Relaxed structures: Fe2TlSnO6

In Fe2TlSnO6, one Fe atom in 8 (site 2 of 2) was replaced by Mn, Co or Ru. All runs used one cell of 40 atoms, in which the atoms and the lattice relaxed.

Fe2TlSnO6 (R3), spin-polarized, relaxed in r2SCAN:
{"group": "R3", "cell": {"a": 5.361, "c": 14.191}, "sites": [["Fe", "3a", 0, 0, 0.2174], ["Fe", "3a", 0, 0, 0.7283], ["O", "9b", 0.0232, 0.6859, 0.7926], ["O", "9b", 0.0901, 0.3524, 0.2857], ["Sn", "3a", 0, 0, 0.5157], ["Tl", "3a", 0, 0, 0.9889]]}

Fe2TlSnO6 (R3), spin-polarized, relaxed in PBEsol:
{"group": "R3", "cell": {"a": 5.336, "c": 14.065}, "sites": [["Fe", "3a", 0, 0, 0.2705], ["Fe", "3a", 0, 0, 0.7832], ["O", "9b", 0.0095, 0.6462, 0.5414], ["O", "9b", 0.0167, 0.4177, 0.0474], ["Sn", "3a", 0, 0, 0.4851], ["Tl", "3a", 0, 0, 0.0097]]}

Mn substituting for Fe (site 2 of 2) in Fe2TlSnO6 (R3), 1 in 8, spin-polarized, relaxed in r2SCAN:
{"group": "R3", "cell": {"a": 10.727, "c": 14.224}, "sites": [["Fe", "3a", 0, 0, 0.2126], ["Fe", "9b", 0.0029, 0.5026, 0.7276], ["Fe", "9b", 0.166, 0.8319, 0.5529], ["Mn", "3a", 0, 0, 0.7287], ["O", "9b", 0.0033, 0.1777, 0.4561], ["O", "9b", 0.0055, 0.6784, 0.455], ["O", "9b", 0.0118, 0.3069, 0.955], ["O", "9b", 0.0128, 0.7867, 0.9523], ["O", "9b", 0.0131, 0.1681, 0.1284], ["O", "9b", 0.0238, 0.8685, 0.6146], ["O", "9b", 0.1672, 0.4853, 0.4606], ["O", "9b", 0.171, 0.1359, 0.2839], ["Sn", "3a", 0, 0, 0.5134], ["Sn", "9b", 0.1673, 0.3362, 0.8494], ["Tl", "3a", 0, 0, 0.9798], ["Tl", "9b", 0.0014, 0.5021, 0.9959]]}

Mn substituting for Fe (site 2 of 2) in Fe2TlSnO6 (R3), 1 in 8, spin-polarized, relaxed in PBEsol (doubtful):
{"group": "R3", "cell": {"a": 10.679, "c": 14.083}, "sites": [["Fe", "3a", 0, 0, 0.7839], ["Fe", "9b", 0.0007, 0.4999, 0.7818], ["Fe", "9b", 0.1666, 0.8323, 0.604], ["Mn", "3a", 0, 0, 0.2741], ["O", "9b", 0.0143, 0.672, 0.209], ["O", "9b", 0.0157, 0.1749, 0.2081], ["O", "9b", 0.039, 0.8644, 0.7153], ["O", "9b", 0.04, 0.3632, 0.7133], ["O", "9b", 0.1348, 0.6771, 0.7136], ["O", "9b", 0.1564, 0.4854, 0.2095], ["O", "9b", 0.1569, 0.1273, 0.3829], ["O", "9b", 0.1612, 0.0101, 0.8756], ["Sn", "3a", 0, 0, 0.4873], ["Sn", "9b", 0.0002, 0.4995, 0.4853], ["Tl", "3a", 0, 0, 0.0097], ["Tl", "9b", 0.1664, 0.8329, 0.3399]]}

Co substituting for Fe (site 2 of 2) in Fe2TlSnO6 (R3), 1 in 8, spin-polarized, relaxed in r2SCAN:
{"group": "R3", "cell": {"a": 10.716, "c": 14.151}, "sites": [["Co", "3a", 0, 0, 0.773], ["Fe", "3a", 0, 0, 0.289], ["Fe", "9b", 0.0004, 0.5016, 0.2825], ["Fe", "9b", 0.1668, 0.8312, 0.1079], ["O", "9b", 0.0128, 0.6719, 0.7129], ["O", "9b", 0.0158, 0.1789, 0.7091], ["O", "9b", 0.0352, 0.8634, 0.218], ["O", "9b", 0.0388, 0.3604, 0.2143], ["O", "9b", 0.1209, 0.6792, 0.2162], ["O", "9b", 0.1552, 0.1307, 0.8848], ["O", "9b", 0.1593, 0.4886, 0.7115], ["O", "9b", 0.1679, 0.0126, 0.3743], ["Sn", "3a", 0, 0, 0.9867], ["Sn", "9b", 0.0015, 0.5001, 0.9871], ["Tl", "3a", 0, 0, 0.5228], ["Tl", "9b", 0.1659, 0.8324, 0.8394]]}

Co substituting for Fe (site 2 of 2) in Fe2TlSnO6 (R3), 1 in 8, spin-polarized, relaxed in PBEsol (doubtful):
{"group": "R3", "cell": {"a": 10.671, "c": 13.997}, "sites": [["Co", "3a", 0, 0, 0.2725], ["Fe", "3a", 0, 0, 0.7824], ["Fe", "9b", 0.0003, 0.4998, 0.2712], ["Fe", "9b", 0.0003, 0.4997, 0.7825], ["O", "9b", 0.0153, 0.6713, 0.209], ["O", "9b", 0.0178, 0.1748, 0.2088], ["O", "9b", 0.0397, 0.8634, 0.7148], ["O", "9b", 0.0408, 0.364, 0.7137], ["O", "9b", 0.1357, 0.6761, 0.7143], ["O", "9b", 0.1568, 0.4859, 0.2085], ["O", "9b", 0.1581, 0.1267, 0.3805], ["O", "9b", 0.1612, 0.0102, 0.8757], ["Sn", "3a", 0, 0, 0.4845], ["Sn", "9b", 0.1668, 0.3343, 0.8204], ["Tl", "3a", 0, 0, 0.0089], ["Tl", "9b", 0.0017, 0.5008, 0.0073]]}

Ru substituting for Fe (site 2 of 2) in Fe2TlSnO6 (R3), 1 in 8, spin-polarized, relaxed in r2SCAN (doubtful):
{"group": "R3", "cell": {"a": 10.767, "c": 14.069}, "sites": [["Fe", "3a", 0, 0, 0.2142], ["Fe", "9b", 0.0001, 0.5029, 0.2184], ["Fe", "9b", 0.0016, 0.503, 0.7276], ["O", "9b", 0.0008, 0.6775, 0.4618], ["O", "9b", 0.0029, 0.1779, 0.4604], ["O", "9b", 0.0065, 0.2972, 0.9508], ["O", "9b", 0.0097, 0.1642, 0.1233], ["O", "9b", 0.0141, 0.7999, 0.9545], ["O", "9b", 0.0258, 0.8718, 0.6227], ["O", "9b", 0.1723, 0.0153, 0.7919], ["O", "9b", 0.1757, 0.127, 0.2846], ["Ru", "3a", 0, 0, 0.7188], ["Sn", "3a", 0, 0, 0.5133], ["Sn", "9b", 0.0006, 0.498, 0.5139], ["Tl", "3a", 0, 0, 0.9841], ["Tl", "9b", 0.0086, 0.5023, 0.9901]]}

Ru substituting for Fe (site 2 of 2) in Fe2TlSnO6 (R3), 1 in 8, spin-polarized, relaxed in PBEsol:
{"group": "R3", "cell": {"a": 10.742, "c": 13.939}, "sites": [["Fe", "3a", 0, 0, 0.7131], ["Fe", "9b", 0.0012, 0.5047, 0.7163], ["Fe", "9b", 0.0016, 0.5024, 0.2268], ["O", "9b", 0.0021, 0.6808, 0.96], ["O", "9b", 0.0042, 0.1812, 0.958], ["O", "9b", 0.0043, 0.2947, 0.448], ["O", "9b", 0.0104, 0.1619, 0.6213], ["O", "9b", 0.0122, 0.8019, 0.4523], ["O", "9b", 0.0254, 0.8718, 0.122], ["O", "9b", 0.1696, 0.0165, 0.2878], ["O", "9b", 0.1764, 0.1266, 0.7837], ["Ru", "3a", 0, 0, 0.2158], ["Sn", "3a", 0, 0, 0.0089], ["Sn", "9b", 0.0016, 0.4987, 0.0109], ["Tl", "3a", 0, 0, 0.4848], ["Tl", "9b", 0.0101, 0.5021, 0.4872]]}
